Relaxed structures: LiAgF4

A uniaxial stress strained LiAgF4 along [100]. Positive strain is tensile. Indices refer to the conventional cell of the ordered crystal (P21/c). The atoms and the rest of the lattice relaxed, so that the only stress is the imposed one.

LiAgF4 (P21/c), +1.5% uniaxial strain along [100], relaxed in PBEsol:
{"group": "P2_1/c", "cell": {"a": 5.453, "b": 7.331, "c": 8.983, "beta": 116.01}, "sites": [["Ag", "4e", 0.1043, 0.6671, 0.3925], ["F", "4e", 0.1106, 0.1953, 0.5274], ["F", "4e", 0.1819, 0.5108, 0.6986], ["F", "4e", 0.3229, 0.5305, 0.3145], ["F", "4e", 0.4014, 0.6631, 0.9972], ["Li", "4e", 0.4196, 0.036, 0.6397]]}

LiAgF4 (P21/c), +3% uniaxial strain along [100], relaxed in PBEsol:
{"group": "P2_1/c", "cell": {"a": 5.534, "b": 7.266, "c": 8.947, "beta": 115.69}, "sites": [["Ag", "4e", 0.1013, 0.6678, 0.3919], ["F", "4e", 0.1095, 0.1943, 0.5257], ["F", "4e", 0.184, 0.5089, 0.6994], ["F", "4e", 0.3155, 0.5292, 0.3126], ["F", "4e", 0.3973, 0.6638, 0.997], ["Li", "4e", 0.4193, 0.038, 0.6398]]}

LiAgF4 (P21/c), +4.5% uniaxial strain along [100], relaxed in PBEsol:
{"group": "P2_1/c", "cell": {"a": 5.616, "b": 7.232, "c": 8.91, "beta": 115.68}, "sites": [["Ag", "4e", 0.094, 0.6695, 0.3917], ["F", "4e", 0.1091, 0.1915, 0.5223], ["F", "4e", 0.192, 0.505, 0.6975], ["F", "4e", 0.2993, 0.527, 0.3095], ["F", "4e", 0.3904, 0.6642, 0.9951], ["Li", "4e", 0.4171, 0.0367, 0.6407]]}

LiAgF4 (P21/c), +4.5% uniaxial strain along [100], other dimensions held, relaxed in PBEsol:
{"group": "P2_1/c", "cell": {"a": 5.615, "b": 7.378, "c": 9.119, "beta": 117.41}, "sites": [["Ag", "4e", 0.0901, 0.6709, 0.3906], ["F", "4e", 0.1131, 0.1914, 0.5281], ["F", "4e", 0.1963, 0.5039, 0.6957], ["F", "4e", 0.2932, 0.5321, 0.3099], ["F", "4e", 0.3862, 0.6621, 0.9929], ["Li", "4e", 0.4119, 0.027, 0.6431]]}
